Relaxed structures: HfAgCuIn

The outermost plane of Ag on both faces of a (110) film of HfAgCuIn was replaced by Li, Pd or Au. The film has 24 atoms in its cell. They relaxed, at the in-plane lattice that an earlier step gave it.

A (110) film of HfAgCuIn, about 14 Å thick, relaxed in PBEsol:
24
Lattice="6.5096 0 0 0 4.603 0 0 0 24.4974" pbc="T T F"
Ag 1.741 0 5.842
In 6.281 2.301 6.204
Cu 4.567 0 6.469
Hf 3.014 2.301 6.875
Hf 0.245 0 8.2
In 3.395 0 8.866
Ag 5.203 2.301 8.925
Cu 1.476 2.301 9.045
Ag 1.458 0 10.842
Cu 5.099 0 10.94
Hf 3.314 2.301 11.045
In 0.01 2.301 11.42
In 3.265 0 13.078
Hf 0.059 0 13.453
Cu 1.845 2.301 13.557
Ag 4.713 2.301 13.655
Cu 4.731 0 15.453
Ag 1.949 0 15.572
In 0.14 2.301 15.631
Hf 3.499 2.301 16.298
Hf 6.268 0 17.623
Cu 1.312 2.301 18.028
In 3.026 0 18.294
Ag 4.995 2.301 18.656

A (110) film of HfAgCuIn, about 14 Å thick, with Li for the outermost Ag, relaxed in PBEsol:
24
Lattice="6.5096 0 0 0 4.603 0 0 0 25.8105" pbc="T T F"
Li 1.371 0 6.217
In 0.039 2.301 7.107
Cu 4.801 0 7.237
Hf 3.233 2.301 7.378
Hf 0.104 0 9.319
In 3.218 0 9.4
Cu 1.601 2.301 9.497
Ag 5.01 2.301 9.532
Cu 4.947 0 11.649
Ag 1.631 0 11.739
Hf 3.287 2.301 11.73
In 0.053 2.301 11.823
In 3.307 0 13.988
Hf 0.032 0 14.081
Ag 4.885 2.301 14.071
Cu 1.692 2.301 14.161
Ag 1.755 0 16.278
Cu 4.856 0 16.313
In 6.473 2.301 16.411
Hf 3.359 2.301 16.491
Hf 6.488 0 18.433
Cu 1.546 2.301 18.574
In 3.294 0 18.703
Li 4.626 2.301 19.593

A (110) film of HfAgCuIn, about 14 Å thick, with Pd for the outermost Ag, relaxed in PBEsol:
24
Lattice="6.5096 0 0 0 4.603 0 0 0 25.8105" pbc="T T F"
Pd 1.799 0 6.572
In 6.218 2.301 6.697
Cu 4.528 0 7.179
Hf 2.873 2.301 7.546
Hf 0.412 0 8.686
Ag 5.237 2.301 9.441
In 3.482 0 9.582
Cu 1.451 2.301 9.75
Ag 1.433 0 11.461
Cu 5.072 0 11.711
Hf 3.34 2.301 11.682
In 6.467 2.301 12.049
In 3.212 0 13.762
Hf 0.086 0 14.128
Cu 1.817 2.301 14.1
Ag 4.688 2.301 14.349
Cu 4.706 0 16.06
In 0.227 2.301 16.229
Ag 1.983 0 16.37
Hf 3.667 2.301 17.125
Hf 6.128 0 18.265
Cu 1.274 2.301 18.632
In 2.963 0 19.114
Pd 5.054 2.301 19.239

A (110) film of HfAgCuIn, about 14 Å thick, with Au for the outermost Ag, relaxed in PBEsol:
24
Lattice="6.5096 0 0 0 4.603 0 0 0 25.8105" pbc="T T F"
Au 1.777 0 6.568
In 6.196 2.301 6.78
Cu 4.555 0 7.131
Hf 2.956 2.301 7.512
Hf 0.286 0 8.787
In 3.443 0 9.548
Ag 5.223 2.301 9.55
Cu 1.477 2.301 9.716
Ag 1.451 0 11.465
Cu 5.106 0 11.635
Hf 3.329 2.301 11.704
In 0.003 2.301 12.078
In 3.258 0 13.732
Hf 0.074 0 14.107
Cu 1.851 2.301 14.176
Ag 4.706 2.301 14.345
Cu 4.731 0 16.095
Ag 1.968 0 16.26
In 0.188 2.301 16.262
Hf 3.541 2.301 17.024
Hf 6.211 0 18.298
Cu 1.301 2.301 18.679
In 2.941 0 19.03
Au 5.032 2.301 19.242
